Relaxed structures: Al2PAs

Biaxial strain was applied to Al2PAs in the (0001) plane. Positive strain is tensile. The atoms and the rest of the lattice relaxed, so that the only stress is the imposed one.

Al2PAs (P3m1), +1.2% biaxial strain in the (0001) plane, relaxed in PBE (VASP):
{"group": "P3m1", "cell": {"a": 4.011, "c": 6.478}, "sites": [["Al", "1a", 0, 0, 0.5076], ["Al", "1c", "2/3", "1/3", 0.9914], ["As", "1c", "2/3", "1/3", 0.3756], ["P", "1a", 0, 0, 0.8775]]}

Al2PAs (P3m1), +2.4% biaxial strain in the (0001) plane, relaxed in PBE (VASP):
{"group": "P3m1", "cell": {"a": 4.059, "c": 6.445}, "sites": [["Al", "1a", 0, 0, 0.5064], ["Al", "1c", "2/3", "1/3", 0.9903], ["As", "1c", "2/3", "1/3", 0.3769], ["P", "1a", 0, 0, 0.8785]]}

Al2PAs (P3m1), +3.6% biaxial strain in the (0001) plane, relaxed in PBE (VASP):
{"group": "P3m1", "cell": {"a": 4.106, "c": 6.413}, "sites": [["Al", "1a", 0, 0, 0.5053], ["Al", "1c", "2/3", "1/3", 0.9892], ["As", "1c", "2/3", "1/3", 0.3781], ["P", "1a", 0, 0, 0.8794]]}

Al2PAs (P3m1), +3.6% biaxial strain in the (0001) plane, other dimensions held, relaxed in PBE (VASP):
{"group": "P3m1", "cell": {"a": 4.106, "c": 6.513}, "sites": [["Al", "1a", 0, 0, 0.5064], ["Al", "1c", "2/3", "1/3", 0.9906], ["As", "1c", "2/3", "1/3", 0.3771], ["P", "1a", 0, 0, 0.878]]}
